Relaxed structures: WAlO4

In WAlO4, one W atom in 6 was replaced by V or Re. All runs used one cell of 36 atoms, in which the atoms and the lattice relaxed.

V substituting for W in WAlO4 (C2/m), 1 in 6, spin-polarized, relaxed in HSE06:
36
Lattice="-4.3387 2.8717 -4.5195 4.7104 2.8732 -4.5282 0.1843 -5.7429 -4.5226" pbc="T T T"
O -0.954 -1.412 -10.437
O 1.283 0.006 -9.941
W 0.364 -1.533 -9.07
W 0.359 1.591 -9.059
W 0.368 4.191 -9.052
O 3.977 -2.862 -8.161
O -0.527 -0.001 -8.155
O -0.607 -2.787 -8.144
O 3.822 -0.008 -8.034
O -0.697 2.888 -8.04
O -2.828 -1.412 -7.681
O 1.68 -1.423 -7.681
O -2.827 1.397 -7.667
O 1.653 1.48 -7.658
O 1.693 4.305 -7.687
Al 2.583 -2.881 -6.891
Al -2.039 -2.863 -6.759
Al -1.842 0.023 -6.786
Al 2.615 2.881 -6.82
Al 2.423 0.008 -6.739
Al -2.064 2.873 -6.717
O -1.118 -4.275 -5.906
O -1.113 -1.478 -5.892
O 3.403 -1.412 -5.887
O 3.374 1.429 -5.875
O -1.085 1.471 -5.852
O 1.25 -2.879 -5.536
O -3.262 0.011 -5.518
O 1.098 -0.054 -5.414
O -3.429 2.872 -5.422
O 1.167 2.961 -5.446
W 0.194 -4.186 -4.513
W 0.199 -1.593 -4.501
V 0.184 1.314 -4.509
O -0.74 -0.057 -3.616
O 1.455 1.454 -3.201

V substituting for W in WAlO4 (C2/m), 1 in 6, spin-polarized, relaxed in PBEsol:
36
Lattice="-4.3573 2.8651 -4.5388 4.7209 2.8657 -4.5388 0.1812 -5.7287 -4.5375" pbc="T T T"
O -0.963 -1.418 -10.468
O 1.277 -0.007 -9.975
W 0.356 -1.56 -9.093
W 0.355 1.57 -9.089
W 0.362 4.182 -9.081
O 3.98 -2.855 -8.179
O -0.54 -0.01 -8.183
O -0.644 -2.814 -8.145
O 3.826 0 -8.057
O -0.716 2.877 -8.07
O -2.846 -1.41 -7.706
O 1.674 -1.425 -7.707
O -2.843 1.4 -7.695
O 1.657 1.471 -7.691
O 1.683 4.29 -7.705
Al 2.594 -2.871 -6.9
Al -2.059 -2.86 -6.777
Al -1.861 0.02 -6.819
Al 2.435 0.009 -6.762
Al 2.613 2.872 -6.837
Al -2.079 2.868 -6.746
O -1.131 -4.27 -5.917
O -1.122 -1.47 -5.913
O 3.406 -1.411 -5.91
O 3.389 1.425 -5.898
O -1.092 1.472 -5.874
O 1.254 -2.865 -5.553
O -3.272 0.009 -5.545
O 1.187 2.917 -5.482
O 1.101 -0.026 -5.438
O -3.441 2.869 -5.446
W 0.19 -4.17 -4.528
W 0.193 -1.554 -4.52
V 0.18 1.357 -4.527
O -0.749 -0.029 -3.626
O 1.456 1.457 -3.209

V substituting for W in WAlO4 (C2/m), 1 in 6, spin-polarized, relaxed in r2SCAN:
36
Lattice="-4.3502 2.8751 -4.5314 4.7152 2.8763 -4.533 0.1813 -5.7486 -4.5305" pbc="T T T"
O -0.963 -1.418 -10.457
O 1.282 0.002 -9.963
W 0.358 -1.544 -9.084
W 0.355 1.588 -9.075
W 0.362 4.197 -9.069
O 3.972 -2.865 -8.166
O -0.54 -0.004 -8.168
O -0.628 -2.798 -8.147
O -0.713 2.891 -8.053
O 3.817 -0.005 -8.041
O -2.839 -1.415 -7.695
O 1.677 -1.427 -7.693
O -2.836 1.401 -7.682
O 1.651 1.479 -7.671
O 1.689 4.309 -7.697
Al 2.586 -2.883 -6.894
Al -2.048 -2.867 -6.774
Al -1.854 0.021 -6.805
Al 2.426 0.008 -6.751
Al 2.609 2.884 -6.826
Al -2.073 2.877 -6.734
O -1.126 -4.282 -5.916
O -1.121 -1.477 -5.906
O 3.403 -1.415 -5.898
O 3.376 1.431 -5.885
O -1.092 1.475 -5.868
O 1.254 -2.88 -5.548
O -3.265 0.011 -5.538
O 1.177 2.955 -5.466
O 1.102 -0.047 -5.429
O -3.433 2.877 -5.441
W 0.19 -4.188 -4.521
W 0.194 -1.582 -4.51
V 0.18 1.331 -4.518
O -0.752 -0.051 -3.617
O 1.457 1.459 -3.202

Re substituting for W in WAlO4 (C2/m), 1 in 6, spin-polarized, relaxed in HSE06:
36
Lattice="-4.3599 2.8445 -4.5439 4.7393 2.8444 -4.5593 0.1898 -5.6894 -4.5519" pbc="T T T"
O -0.929 -1.448 -10.475
O 1.29 -0.023 -10
W 0.376 -1.594 -9.103
W 0.378 1.539 -9.105
W 0.379 4.136 -9.104
O 4.011 -2.845 -8.204
O -0.535 -0.021 -8.203
O -0.708 -2.829 -8.09
O 3.848 0.003 -8.103
O -0.706 2.843 -8.103
O -2.863 -1.401 -7.717
O 1.684 -1.445 -7.734
O -2.857 1.394 -7.722
O 1.69 1.449 -7.733
O 1.69 4.245 -7.734
Al 2.659 -2.842 -6.884
Al -1.883 -0.002 -6.868
Al 2.665 2.848 -6.887
Al -2.098 -2.848 -6.764
Al 2.459 0.004 -6.783
Al -2.094 2.846 -6.778
O -1.12 -4.241 -5.923
O -1.123 -1.45 -5.918
O 3.428 -1.397 -5.933
O 3.431 1.404 -5.934
O -1.12 1.458 -5.928
O 1.275 -2.842 -5.554
O -3.278 -0.003 -5.551
O 1.275 2.862 -5.566
O 1.113 0.009 -5.459
O -3.442 2.847 -5.453
Re 0.19 1.544 -4.553
W 0.192 -4.138 -4.55
W 0.192 -1.542 -4.55
O -0.729 0.011 -3.646
O 1.502 1.462 -3.18

Re substituting for W in WAlO4 (C2/m), 1 in 6, spin-polarized, relaxed in PBEsol:
36
Lattice="-4.3759 2.847 -4.5619 4.7465 2.847 -4.5676 0.1854 -5.6944 -4.565" pbc="T T T"
O -0.946 -1.452 -10.512
O 1.286 -0.024 -10.031
W 0.367 -1.595 -9.128
W 0.37 1.534 -9.13
W 0.371 4.143 -9.132
O 4.008 -2.85 -8.22
O -0.552 -0.02 -8.224
O -0.732 -2.843 -8.106
O 3.845 0.004 -8.121
O -0.725 2.844 -8.127
O 1.688 1.45 -7.754
O 1.683 4.247 -7.751
O -2.879 -1.406 -7.741
O 1.68 -1.447 -7.747
O -2.873 1.399 -7.745
Al 2.661 -2.842 -6.895
Al -1.901 -0.005 -6.894
Al 2.663 2.849 -6.905
Al -2.112 -2.853 -6.784
Al 2.461 0.004 -6.803
Al -2.104 2.851 -6.803
O 3.438 1.406 -5.954
O -1.129 -4.248 -5.941
O -1.128 -1.449 -5.939
O 3.431 -1.396 -5.948
O -1.122 1.459 -5.943
O 1.28 -2.846 -5.57
O -3.283 -0.004 -5.573
O 1.284 2.854 -5.586
O 1.111 0.022 -5.472
O -3.451 2.85 -5.478
W 0.187 -4.147 -4.564
W 0.189 -1.54 -4.564
Re 0.185 1.557 -4.566
O -0.735 0.023 -3.659
O 1.495 1.465 -3.191

Re substituting for W in WAlO4 (C2/m), 1 in 6, spin-polarized, relaxed in r2SCAN:
36
Lattice="-4.3704 2.8494 -4.5554 4.7457 2.8492 -4.5661 0.1879 -5.6987 -4.5608" pbc="T T T"
O -0.938 -1.451 -10.5
O 1.293 -0.023 -10.024
W 0.372 -1.598 -9.12
W 0.374 1.538 -9.122
W 0.376 4.144 -9.123
O 4.008 -2.851 -8.214
O -0.548 -0.021 -8.214
O -0.725 -2.839 -8.098
O 3.845 0.003 -8.113
O -0.719 2.847 -8.116
O -2.872 -1.406 -7.732
O 1.685 -1.447 -7.743
O -2.866 1.399 -7.737
O 1.691 1.451 -7.747
O 1.689 4.252 -7.746
Al 2.661 -2.845 -6.892
Al -1.894 -0.004 -6.884
Al 2.665 2.852 -6.899
Al -2.106 -2.854 -6.778
Al 2.463 0.005 -6.798
Al -2.099 2.852 -6.795
O -1.126 -4.25 -5.937
O -1.128 -1.451 -5.933
O 3.431 -1.399 -5.946
O 3.435 1.407 -5.949
O -1.125 1.459 -5.942
O 1.282 -2.847 -5.568
O -3.279 -0.004 -5.568
O 1.285 2.863 -5.583
O 1.117 0.016 -5.472
O -3.444 2.852 -5.472
W 0.19 -4.147 -4.559
W 0.191 -1.542 -4.56
Re 0.188 1.554 -4.562
O -0.737 0.017 -3.651
O 1.503 1.464 -3.184
